Relaxed structures: Cr2F3Cl3

The amount of Co in a sheet of Cr2F3Cl3 was varied, by putting it in place of one Cr atom in cells of 32 and 16 atoms. In each cell the atoms and the in-plane lattice relaxed.

A sheet of Cr2F3Cl3, spin-polarized, relaxed in PBEsol (GPAW):
8
Lattice="5.5632 0 0 -2.7816 4.8178 0 0 0 15.3552" pbc="T T F"
F 3.287 0 6.506
F 1.138 1.971 6.506
F -1.643 2.846 6.506
Cr 2.782 1.606 7.506
Cr 0 3.212 7.506
Cl 1.827 0 8.851
Cl -0.914 1.582 8.851
Cl 1.868 3.235 8.851

Co substituting for Cr in a sheet of Cr2F3Cl3, 12.5% Co, spin-polarized, relaxed in PBEsol (GPAW):
32
Lattice="11.1419 0 0 -5.571 9.6492 0 0 0 15.3552" pbc="T T F"
F 8.857 0.001 6.505
F 6.739 1.986 6.51
F 1.095 2.06 6.481
F 4.021 2.846 6.481
F 9.484 2.856 6.515
F 0.481 4.843 6.51
F 6.088 4.832 6.515
F -1.645 6.785 6.515
F 3.929 6.803 6.505
F 6.707 7.645 6.51
F 1.141 7.67 6.505
F -2.331 9.568 6.481
Co 2.785 1.608 7.513
Cr 8.366 1.609 7.51
Cr 0 3.23 7.504
Cr 5.583 3.21 7.504
Cr -0.006 6.441 7.51
Cr 5.567 6.424 7.51
Cr -2.797 8.034 7.504
Cr 2.785 8.041 7.502
Cl -0.901 1.579 8.833
Cl 4.603 4.815 8.833
Cl 1.87 6.414 8.846
Cl -0.917 8.079 8.833
Cl 4.653 8.062 8.846
Cl 1.834 9.647 8.846
Cl 4.677 1.623 8.874
Cl 1.827 3.239 8.874
Cl 7.46 3.232 8.861
Cl -0.958 4.845 8.861
Cl 7.425 6.397 8.861
Cl -3.718 9.612 8.874

Co substituting for Cr in a sheet of Cr2F3Cl3, 25% Co, spin-polarized, relaxed in PBEsol (GPAW):
16
Lattice="0.0146 9.6676 0 -5.5726 -0.0084 0 0 0 15.3552" pbc="T T F"
F -4.438 2.105 6.449
F -1.559 2.904 6.49
F -5.072 4.86 6.521
F -1.638 6.792 6.533
F -4.431 7.641 6.526
F -2.329 9.571 6.477
Co -2.76 1.595 7.498
Cr -5.549 3.219 7.483
Cr -0.006 6.441 7.529
Cr -2.797 8.046 7.517
Cl -0.853 1.606 8.821
Cl -0.956 4.827 8.848
Cl -0.919 8.081 8.848
Cl -3.72 3.215 8.874
Cl -3.712 6.406 8.876
Cl -3.709 9.631 8.875
